Relaxed structures: TiNbSn4

In TiNbSn4, one Nb atom in 4 was replaced by Mo or Hf. All runs used one cell of 24 atoms, in which the atoms and the lattice relaxed.

TiNbSn4 (I4/mcm), relaxed in r2SCAN (VASP):
{"group": "I4/mcm", "cell": {"a": 6.946, "c": 11.266}, "sites": [["Nb", "4a", 0, 0, 0.25], ["Sn", "16l", 0.1563, 0.3437, 0.1334], ["Ti", "4c", 0, 0, 0]]}

Mo substituting for Nb in TiNbSn4 (I4/mcm), 1 in 4, relaxed in r2SCAN (VASP):
{"group": "P422", "cell": {"a": 6.916, "c": 11.239}, "sites": [["Mo", "1b", 0, 0, 0.5], ["Nb", "1a", 0, 0, 0], ["Nb", "1c", 0.5, 0.5, 0], ["Nb", "1d", 0.5, 0.5, 0.5], ["Sn", "8p", 0.154, 0.3418, 0.6146], ["Sn", "8p", 0.1549, 0.3433, 0.8822], ["Ti", "2g", 0, 0, 0.2516], ["Ti", "2h", 0.5, 0.5, 0.2498]]}

Mo substituting for Nb in TiNbSn4 (I4/mcm), 1 in 4, relaxed in PBEsol (VASP):
{"group": "P422", "cell": {"a": 6.836, "c": 11.198}, "sites": [["Mo", "1b", 0, 0, 0.5], ["Nb", "1a", 0, 0, 0], ["Nb", "1c", 0.5, 0.5, 0], ["Nb", "1d", 0.5, 0.5, 0.5], ["Sn", "8p", 0.1554, 0.3402, 0.6152], ["Sn", "8p", 0.1573, 0.3412, 0.8816], ["Ti", "2g", 0, 0, 0.2517], ["Ti", "2h", 0.5, 0.5, 0.2504]]}

Hf substituting for Nb in TiNbSn4 (I4/mcm), 1 in 4, relaxed in r2SCAN (VASP):
{"group": "P422", "cell": {"a": 6.908, "c": 11.505}, "sites": [["Hf", "1b", 0, 0, 0.5], ["Nb", "1a", 0, 0, 0], ["Nb", "1c", 0.5, 0.5, 0], ["Nb", "1d", 0.5, 0.5, 0.5], ["Sn", "8p", 0.1587, 0.3436, 0.8824], ["Sn", "8p", 0.1615, 0.3459, 0.6237], ["Ti", "2g", 0, 0, 0.2451], ["Ti", "2h", 0.5, 0.5, 0.2481]]}

Hf substituting for Nb in TiNbSn4 (I4/mcm), 1 in 4, relaxed in PBEsol (VASP):
{"group": "P422", "cell": {"a": 6.835, "c": 11.433}, "sites": [["Hf", "1b", 0, 0, 0.5], ["Nb", "1a", 0, 0, 0], ["Nb", "1c", 0.5, 0.5, 0], ["Nb", "1d", 0.5, 0.5, 0.5], ["Sn", "8p", 0.1603, 0.3417, 0.8825], ["Sn", "8p", 0.1642, 0.3432, 0.6234], ["Ti", "2g", 0, 0, 0.245], ["Ti", "2h", 0.5, 0.5, 0.2476]]}
